Computed properties of La4PbAsTe2 (P2/m)

La4PbAsTe2 was modelled from La4GeAsTe2 (P2/m) by replacing Ge by Pb.

r2SCAN: meta-GGA DFT (our DFT code), gave the structure
PBEsol: plane-wave DFT (our DFT code), relaxed for itself
MACE-MPA-0: machine-learned potential, relaxed for itself

Computing times, on virtual CPUs of a shared AMD EPYC server
Method | k-points | One run
r2SCAN (our DFT code) | 5×8×5 | 2.4 min on 1 CPU
r2SCAN (VASP) | 5×8×5 | not given
PBEsol (our DFT code) | 5×8×5 | 85 s on 1 CPU
r2SCAN+rVV10 (our DFT code) | 5×8×5 | 72 s on 2 CPUs
mBEEF (VASP) | 5×8×5 | not given
HSE06 (our DFT code) | 4×7×4 | 3.4 min on 6 CPUs
MACE-MPA-0 | n/a | under 1 s on 1 CPU
One run is the wall time to compute the 8-atom cell from scratch, at fixed geometry with those k-points, plus any analysis of its bands, orbitals and charges, which differs between methods.

The density of states is a broadened average over interpolated bands, and can be 20% or more from the value at the Fermi level itself.

Formation energy (eV/atom): r2SCAN gives −1.639, PBEsol gives −1.362, MACE-MPA-0 gives −1.388
Volume per atom (Å³): r2SCAN gives 33.93, PBEsol gives 32.31, MACE-MPA-0 gives 33.81
Bulk modulus (GPa): MACE-MPA-0 gives 49
Density of states at E_F (states/eV per atom): r2SCAN gives 0.34, PBEsol gives 0.39

It has no band gap in r2SCAN, and the states at the Fermi level are mainly La d. It has none in HSE06 either.

At 0 K, MACE-MPA-0 finds no imaginary vibration in a supercell of 64 atoms.

The crystal is monoclinic, P2/m (No. 10), with a = 7.909 Å, b = 4.567 Å, c = 7.964 Å, β = 109.4°. Its sites are Pb 1a (0, 0, 0); As 1e (1/2, 1/2, 0); Te 1f (0, 1/2, 1/2), 1g (1/2, 0, 1/2); La 2m (0.736, 0, 0.229), 2n (0.253, 1/2, 0.236).